Relaxed structures: KCu4S3

In KCu4S3, one K atom in 4 was replaced by Y or Ba. All runs used one cell of 32 atoms, in which the atoms and the lattice relaxed.

Y substituting for K in KCu4S3 (P4/mmm), 1 in 4, relaxed in r2SCAN:
32
Lattice="0.0005 -7.6141 -0.0002 7.6364 -0.0005 0.2718 -3.4955 -3.8066 9.1298" pbc="T T T"
S 0.093 -3.807 0.031
S 3.718 -0.001 0.132
S 3.76 -3.807 0.306
Cu 0.023 -5.702 1.411
Cu 0.023 -1.913 1.412
Cu 5.655 -7.614 1.469
Cu 1.86 -7.615 1.561
Cu 3.726 -5.737 1.719
Cu 5.753 -3.807 1.68
Cu 3.726 -1.878 1.72
Cu 1.857 -3.807 1.79
S 1.73 -5.814 3.006
S 5.711 -5.8 2.957
S 1.73 -1.801 3.008
S 5.71 -1.814 2.957
Y -0.307 -7.614 3.996
K 3.725 -7.614 4.765
K 0.392 -3.807 4.844
K 4.071 -3.808 4.831
S -1.406 -9.382 6.248
S -1.406 -5.846 6.248
S 2.284 -9.494 6.69
S 2.284 -5.734 6.69
Cu -1.557 -3.807 7.414
Cu 0.302 -9.534 7.827
Cu 4.282 -9.48 7.782
Cu -1.475 -7.614 7.754
Cu 0.302 -5.694 7.826
Cu 4.282 -5.749 7.782
Cu 2.34 -3.807 7.899
Cu 2.285 -7.614 8.005
S -3.361 -3.807 9.013

Y substituting for K in KCu4S3 (P4/mmm), 1 in 4, relaxed in PBEsol:
32
Lattice="-0.0004 -7.5298 0.0004 7.536 0.0004 0.2073 -3.5237 -3.7655 9.036" pbc="T T T"
S 0.096 -3.765 0.033
S 3.666 -7.53 0.108
S 3.705 -3.765 0.262
Cu 5.624 -7.53 1.42
Cu 0.022 -5.65 1.405
Cu 0.022 -1.881 1.405
Cu 1.828 -7.53 1.552
Cu 5.672 -3.765 1.611
Cu 3.687 -5.682 1.663
Cu 1.84 -3.765 1.747
Cu 3.688 -1.847 1.664
S 5.645 -5.724 2.895
S 5.645 -1.805 2.895
S 1.734 -5.737 2.977
S 1.735 -1.793 2.976
Y -0.263 -7.53 3.953
K 3.7 -7.53 4.705
K 0.267 -3.765 4.712
K 3.937 -3.765 4.721
S -1.473 -9.284 6.165
S -1.473 -5.778 6.165
S 2.158 -9.381 6.547
S 2.158 -5.68 6.547
Cu -1.589 -3.766 7.323
Cu -1.559 -7.531 7.642
Cu 0.226 -9.413 7.734
Cu 4.136 -9.39 7.652
Cu 4.136 -5.67 7.651
Cu 0.226 -5.647 7.733
Cu 2.185 -3.766 7.761
Cu 2.179 -7.53 7.882
S -3.389 -3.766 8.909

Ba substituting for K in KCu4S3 (P4/mmm), 1 in 4, relaxed in r2SCAN:
{"group": "I4/mmm", "cell": {"a": 7.711, "c": 18.52}, "sites": [["Ba", "2a", 0, 0, 0], ["Cu", "16n", 0, 0.2505, 0.1716], ["Cu", "16n", 0, 0.2506, 0.3316], ["K", "2b", 0, 0, 0.5], ["K", "4c", 0, 0.5, 0], ["S", "4d", 0, 0.5, 0.25], ["S", "4e", 0, 0, 0.2521], ["S", "16m", 0.2476, 0.2476, 0.1014]]}

Ba substituting for K in KCu4S3 (P4/mmm), 1 in 4, relaxed in PBEsol:
{"group": "I4/mmm", "cell": {"a": 7.635, "c": 18.222}, "sites": [["Ba", "2a", 0, 0, 0], ["Cu", "16n", 0, 0.2493, 0.1711], ["Cu", "16n", 0, 0.2516, 0.3312], ["K", "2b", 0, 0, 0.5], ["K", "4c", 0, 0.5, 0], ["S", "4d", 0, 0.5, 0.25], ["S", "4e", 0, 0, 0.2523], ["S", "16m", 0.248, 0.248, 0.1004]]}
